Crystal record: TlCoBiCl6 (P312)

The starting structure is a calculated one from the Alexandria database (agm005091457).

Method
We optimised the atoms and lattice with plane-wave HSE06 in our DFT code, keeping the symmetry. For comparison we relaxed it with r2SCAN (our DFT code).

Computing times, on virtual CPUs of a shared AMD EPYC server
Method | k-points | One run
HSE06 (our DFT code) | 4×4×4 | 1.7 min on 4 CPUs
r2SCAN (our DFT code) | 4×4×4 | 1.7 min on 1 CPU
r2SCAN+rVV10 (our DFT code) | 4×4×4 | 54 s on 1 CPU
One run is the wall time to compute the 9-atom cell from scratch, at fixed geometry with those k-points, plus any analysis of its bands, orbitals and charges, which differs between methods.

Spin-orbit coupling is left out of the properties listed below, though the crystal holds Bi and Tl. Bulk TlCoBiCl6 was computed with parallel spins. At its relaxed geometry under PBEsol, the lower of two antiparallel starts ends within 15 meV per magnetic atom, so the true order is left open.

Structure
The crystal is trigonal (P312). Its primitive cell in JSON:
{"lattice_angstrom": [[6.7849, 0.0, 0.0], [-3.3924, 5.8759, 0.0], [0.0, 0.0, 7.132]], "species": ["Cl", "Cl", "Cl", "Cl", "Cl", "Cl", "Co", "Tl", "Bi"], "fractional": [[0.3799, 0.0272, 0.2978], [0.9728, 0.3527, 0.2978], [0.6473, 0.6201, 0.2978], [0.9728, 0.6201, 0.7022], [0.6473, 0.0272, 0.7022], [0.3799, 0.3527, 0.7022], [0.6667, 0.3333, 0.5], [0.0, 0.0, 0.0], [0.3333, 0.6667, 0.5]]}

Stability
At 0 K, PBEsol in our DFT code finds no imaginary vibration at the zone centre.

Properties
Band gap (eV): HSE06 gives 3.97, r2SCAN gives 1.61
Formation energy (eV/atom): HSE06 gives −1.149, r2SCAN gives −1.121
Spin moment per atom (μB): HSE06 gives 0.33, r2SCAN gives 0.33
Volume per atom (Å³): HSE06 gives 31.59, r2SCAN gives 30.59

PBEsol in our DFT code disagrees on the band gap, giving 0.18 eV. PBEsol in the program GPAW has no result, as it didn't converge within the allowed steps. Local-orbital LDA in the program CP2K has no result, as it didn't converge within the allowed steps.